Relaxed structures: Ta2CAl

Films of Ta2CAl with (11-20) faces were cut to different thicknesses. Each has the bulk's composition, and bare surfaces. Indices refer to the conventional cell of the ordered crystal (R-3m). The in-plane lattice was held at the bulk's, and all atoms relaxed.

The (11-20) surface of Ta2CAl (R-3m), 4.6 Å film, relaxed in PBEsol (GPAW):
12
Lattice="7.2554 0.0001 0 -1.3065 5.1699 0 0 0 16.0797" pbc="T T F"
C -0.653 2.585 6.504
Al 3.628 0 6.647
Ta 0.846 1.171 6.577
Ta 5.103 3.999 6.577
C 0 0 8.04
Ta 5.596 1.442 8.04
Al 2.974 2.585 8.04
Ta 0.353 3.728 8.04
Al 3.628 0 9.433
Ta 0.846 1.171 9.503
Ta 5.103 3.999 9.503
C -0.653 2.585 9.576

The (11-20) surface of Ta2CAl (R-3m), 6.2 Å film, relaxed in PBEsol (GPAW):
16
Lattice="7.2554 0.0001 0 -1.3065 5.1699 0 0 0 17.6195" pbc="T T F"
C -0.653 2.585 6.485
Ta 0.852 1.157 6.567
Ta 5.097 4.013 6.567
Al 3.628 0 6.741
Al 2.974 2.585 7.945
Ta 5.631 1.434 8.014
Ta 0.318 3.736 8.014
C 0 0 8.078
C -0.653 2.585 9.541
Ta 0.972 1.151 9.606
Ta 4.977 4.019 9.606
Al 3.628 0 9.675
Al 2.974 2.585 10.878
C 0 0 11.134
Ta 5.75 1.428 11.053
Ta 0.199 3.742 11.053

The (11-20) surface of Ta2CAl (R-3m), 7.7 Å film, relaxed in PBEsol (GPAW):
20
Lattice="7.2554 0.0001 0 -1.3065 5.1699 0 0 0 19.1593" pbc="T T F"
C -0.653 2.585 6.489
Ta 0.854 1.159 6.565
Ta 5.095 4.011 6.565
Al 3.628 0 6.701
Ta 5.618 1.43 8.008
Al 2.974 2.585 7.975
Ta 0.331 3.74 8.008
C 0 0 8.059
Al 3.628 0 9.58
Ta 0.949 1.151 9.58
C -0.653 2.585 9.58
Ta 5 4.02 9.58
C 0 0 11.1
Ta 5.618 1.43 11.151
Al 2.974 2.585 11.184
Ta 0.331 3.74 11.151
Al 3.628 0 12.458
Ta 0.854 1.159 12.594
Ta 5.095 4.011 12.594
C -0.653 2.585 12.671

The (11-20) surface of Ta2CAl (R-3m), 9.2 Å film, relaxed in PBEsol (GPAW):
24
Lattice="7.2554 0.0001 0 -1.3065 5.1699 0 0 0 20.6991" pbc="T T F"
C -0.653 2.585 6.481
Ta 0.86 1.163 6.575
Ta 5.089 4.007 6.575
Al 3.628 0 6.692
Ta 5.62 1.429 8
Al 2.974 2.585 7.96
Ta 0.329 3.741 8
C 0 0 8.069
Al 3.628 0 9.608
Ta 0.957 1.152 9.576
C -0.653 2.585 9.56
Ta 4.991 4.018 9.576
C 0 0 11.139
Ta 5.645 1.433 11.124
Al 2.974 2.585 11.092
Ta 0.304 3.737 11.124
C -0.653 2.585 12.63
Al 3.628 0 12.739
Ta 0.982 1.156 12.699
Ta 4.967 4.014 12.699
Al 2.974 2.585 14.007
Ta 5.743 1.422 14.124
Ta 0.206 3.748 14.124
C 0 0 14.218
